Relaxed structures: RbAlO2

In RbAlO2, a fraction x of the Al atoms was replaced by Ga. Every composition used one cell of 16 atoms with 4 of these sites, and the atoms and the lattice relaxed.

Rb2AlGaO4 (I-4m2), relaxed in PBEsol (VASP):
{"group": "I-4m2", "cell": {"a": 5.794, "c": 8.19}, "sites": [["Al", "2d", 0, 0.5, 0.75], ["Ga", "2b", 0, 0, 0.5], ["O", "8i", 0, 0.2551, 0.6275], ["Rb", "2a", 0, 0, 0], ["Rb", "2c", 0, 0.5, 0.25]]}

RbGaO2 (I41/amd), relaxed in PBEsol (VASP):
{"group": "I4_1/amd", "origin": 2, "cell": {"a": 5.906, "c": 8.348}, "sites": [["Ga", "4a", 0, 0.25, 0.875], ["O", "8c", 0, 0, 0], ["Rb", "4b", 0, 0.25, 0.375]]}
